Computed properties of PtSi4P4 (P1)

The starting structure is a calculated one from the Alexandria database (agm002187001).

Our DFT code relaxed the cell in r2SCAN, with our DFT code's soft PAW datasets, plane waves to 500 eV, Gaussian smearing of 0.02 eV. A copy was also relaxed with PBEsol (our DFT code) and the machine-learned potential SevenNet-l3i5.

Computing times, on virtual CPUs of a shared AMD EPYC server
Method | k-points | One run
r2SCAN (our DFT code) | 6×5×5 | 1.8 min on 1 CPU
r2SCAN (VASP) | 6×5×5 | not given
PBEsol (our DFT code) | 6×5×5 | 73 s on 1 CPU
r2SCAN+rVV10 (VASP) | 6×5×5 | not given
r2SCANh (our DFT code) | 3×2×2 | 61 s on 1 CPU
HSE06 (our DFT code) | 3×2×2 | 48 s on 1 CPU
SevenNet-l3i5 | n/a | under 1 s on 1 CPU
One run is the wall time to compute the 9-atom cell from scratch, at fixed geometry with those k-points, plus any analysis of its bands, orbitals and charges, which differs between methods. Semilocal runs correct the energies, forces and stresses of r2SCANh (our DFT code) and HSE06 (our DFT code) for a coarse k-mesh, and a single run's time leaves them out.

The formation energy's elemental references include orthorhombic P.

data_PtSi4P4
_symmetry_space_group_name_H-M 'P1'
_symmetry_Int_Tables_number 1
_cell_length_a 5.104
_cell_length_b 5.939
_cell_length_c 6.146
_cell_angle_alpha 88.78
_cell_angle_beta 72.34
_cell_angle_gamma 66.15
loop_
_atom_site_label
_atom_site_fract_x
_atom_site_fract_y
_atom_site_fract_z
Si1 0.2811 0.3705 0.387
Si2 0.4325 0.6321 0.8316
Si3 0.7046 0.7771 0.2064
Si4 0.8904 0.0099 0.6532
P1 0.1999 0.0373 0.3021
P2 0.412 0.2959 0.7037
P3 0.6471 0.4296 0.0985
P4 0.8139 0.684 0.5412
Pt1 0.9973 0.997 0.0014

Property | Method and value
Formation energy (eV/atom) | r2SCAN gives −0.294, PBEsol gives −0.295, SevenNet-l3i5 gives −0.353
Bulk modulus (GPa) | PBEsol gives 100, SevenNet-l3i5 gives 103
Shear modulus (GPa) | PBEsol gives 53, SevenNet-l3i5 gives 42

At 0 K, PBEsol finds no imaginary vibration at the zone centre.